Relaxed structures: AuTlI4

Biaxial strain was applied to AuTlI4 in the (001) plane. Positive strain is tensile. Indices refer to the conventional cell of the ordered crystal (P21/c). The atoms and the rest of the lattice relaxed, so that the only stress is the imposed one.

AuTlI4 (P21/c), +0.5% biaxial strain in the (001) plane, relaxed in rev-vdW-DF2 (VASP):
{"group": "P2_1/c", "cell": {"a": 8.293, "b": 4.881, "c": 13.802, "beta": 121.13}, "sites": [["Au", "2a", 0, 0, 0], ["I", "4e", 0.1572, 0.5029, 0.3737], ["I", "4e", 0.2955, 0.7153, 0.1618], ["Tl", "2d", 0.5, 0, 0.5]]}

AuTlI4 (P21/c), +1% biaxial strain in the (001) plane, relaxed in rev-vdW-DF2 (VASP):
{"group": "P2_1/c", "cell": {"a": 8.334, "b": 4.906, "c": 13.796, "beta": 122.09}, "sites": [["Au", "2a", 0, 0, 0], ["I", "4e", 0.1563, 0.5021, 0.3746], ["I", "4e", 0.2947, 0.7063, 0.1622], ["Tl", "2d", 0.5, 0, 0.5]]}

AuTlI4 (P21/c), +1.5% biaxial strain in the (001) plane, relaxed in rev-vdW-DF2 (VASP):
{"group": "P2_1/c", "cell": {"a": 8.376, "b": 4.93, "c": 13.761, "beta": 122.77}, "sites": [["Au", "2a", 0, 0, 0], ["I", "4e", 0.1563, 0.501, 0.3754], ["I", "4e", 0.2942, 0.7016, 0.163], ["Tl", "2d", 0.5, 0, 0.5]]}

AuTlI4 (P21/c), +1.5% biaxial strain in the (001) plane, other dimensions held, relaxed in rev-vdW-DF2 (VASP):
{"group": "P2_1/c", "cell": {"a": 8.376, "b": 4.93, "c": 13.904, "beta": 120.94}, "sites": [["Au", "2a", 0, 0, 0], ["I", "4e", 0.1571, 0.5025, 0.3749], ["I", "4e", 0.2946, 0.7242, 0.1612], ["Tl", "2d", 0.5, 0, 0.5]]}
